Trigonal MgAlInSnO6 from first principles

This crystal was modelled from MgIn2SnO6 (R3) by replacing 50% of the In by Al in an ordered pattern.

Structure relaxed by r2SCAN in the program VASP. Relaxed separately: the hybrid HSE06 (VASP), PBEsol (GPAW) and the machine-learned potential MACE-MPA-0.

Computing times, on virtual CPUs of a shared AMD EPYC server
Method | k-points | One run
r2SCAN (VASP) | 5×5×5 | not given
PBEsol (GPAW) | 5×5×5 | 2.8 min on 2 CPUs
rSCAN (GPAW) | 5×5×5 | 6.8 min on 4 CPUs
OFR2 (VASP) | 5×5×5 | not given
DD-r2SCANH (VASP) | 3×3×3 | not given
HSE06 (VASP) | 3×3×3 | not given
MACE-MPA-0 | n/a | under 1 s on 1 CPU
One run is the wall time to compute the 10-atom cell from scratch, at fixed geometry with those k-points, plus any analysis of its bands, orbitals and charges, which differs between methods. One run of DD-r2SCANH (VASP) leaves out the run for its permittivity. Semilocal runs correct the energies, forces and stresses of HSE06 (VASP) for a coarse k-mesh, and a single run's time leaves them out.

The HSE06 k-mesh is coarse, which can put its gap about 0.05 eV off.

data_MgAlInSnO6
_symmetry_space_group_name_H-M 'R3'
_symmetry_Int_Tables_number 146
_cell_length_a 5.182
_cell_length_b 5.182
_cell_length_c 14.099
_cell_angle_alpha 90
_cell_angle_beta 90
_cell_angle_gamma 120
loop_
_atom_site_label
_atom_site_fract_x
_atom_site_fract_y
_atom_site_fract_z
O1 0.3077 0.3382 0.2674
O2 0.0114 0.2906 0.1096
Mg1 0 0 0.996
Al1 0 0 0.2045
In1 0 0 0.714
Sn1 0 0 0.5059

Mg has 6 O at 2.07 to 2.18 Å; Al has 6 O at 1.90 to 1.99 Å; In has 6 O at 2.10 to 2.29 Å.

Property | r2SCAN | HSE06 | PBEsol | MACE-MPA-0
Band gap (eV) | 3.31 | 4.36 | 2.57 | n/a
Formation energy (eV/atom) | −2.448 | −2.265 | −2.234 | −2.309
Volume per atom (Å³) | 10.93 | 10.89 | 10.97 | 11.27
Bulk modulus (GPa) | 188 | n/a | 177 | 169
Harmonic-mean electron mass (m_e) | 0.291 | 0.294 | 0.262 | n/a
Harmonic-mean hole mass (m_e) | n/a | 2.22 | n/a | n/a

In r2SCAN the gap is indirect; the valence edge is mainly O p. The hybrid DD-r2SCANH in the program VASP disagrees on the band gap, giving 5.47 eV.

At 0 K, PBEsol finds no imaginary vibration at the zone centre. Its r2SCAN energy of mixing from MgIn2SnO6 and MgAl2SnO6 in the R3 structure is +14 meV/atom.